NaZnP (P-6m2)

NaZnP was built from KZnP (P-6m2) by replacing K by Na.

How was it computed?
We optimised the atoms and lattice with plane-wave r2SCAN in VASP, keeping the symmetry. We then ran the hybrid HSE06 (Quantum ESPRESSO) and PBEsol+U+SOC (VASP; U = 7.5 eV on Zn d) on the result. For comparison we relaxed it with PBEsol (Quantum ESPRESSO).

Computing times, on virtual CPUs of a shared Intel Xeon server
Method | k-points | One run
r2SCAN (VASP) | 9×9×6 | not given
PBEsol (Quantum ESPRESSO) | 9×9×6 | 63 s on 1 CPU
PBEsol+U+SOC (VASP) | 9×9×6 | not given
MS1 (VASP) | 9×9×6 | not given
HSE06 (Quantum ESPRESSO) | 5×5×4 | 3.5 min on 8 CPUs
DSH (VASP) | 5×5×4 | not given
RPA@r2SCAN (VASP) | n/a | not given
One run is the wall time to compute the 3-atom cell from scratch, at fixed geometry with those k-points, plus any analysis of its bands, orbitals and charges, which differs between methods. One run of DSH (VASP) leaves out the run for its permittivity. The RPA's time for a cell covers about twenty starts of its program, on the primitive cell and several k-meshes, which count as one run.

The HSE06 k-mesh misses a band edge, which was reached by a step of 0.52 eV along the r2SCAN bands. The formation energy's elemental references include orthorhombic P.

What does the calculation predict?
Property | Method and value
Band gap (eV) | r2SCAN gives 0.80, HSE06 gives 1.18, PBEsol gives 0.47, PBEsol+U+SOC gives 0.68
Formation energy (eV/atom) | r2SCAN gives −0.518, PBEsol gives −0.376
Volume per atom (Å³) | r2SCAN gives 20.49, PBEsol gives 20.33
Bulk modulus (GPa) | PBEsol gives 46
Harmonic-mean electron mass (m_e) | PBEsol gives 0.398
Harmonic-mean hole mass (m_e) | r2SCAN gives 0.27, PBEsol gives 0.26
Shear modulus (GPa) | PBEsol gives 23
Highest TO phonon at Γ (cm⁻¹) | PBEsol gives 351

In r2SCAN the gap is indirect; the valence edge is mainly P p and Zn p; the conduction edge is mainly Zn p and Na s.

What has been measured?
A sample of this composition has been made, with a cell that fits P4/nmm (quoted by Charifi et al., 2014).

What is known of its stability?
At 0 K, r2SCAN finds no imaginary vibration at the zone centre. The RPA's numerical error is about 5 meV per atom in a crystal with a clear gap and 15 in one without, or at times three times that, so it doesn't resolve smaller differences. In RPA@r2SCAN (VASP), at the r2SCAN geometry, this crystal's formation energy from the elements is −0.506 eV/atom.

Where are the atoms?
Hexagonal, P-6m2 (No. 187), with a = 3.984 Å, c = 4.473 Å
P 1f (2/3, 1/3, 1/2)
Na 1a (0, 0, 0)
Zn 1d (1/3, 2/3, 1/2)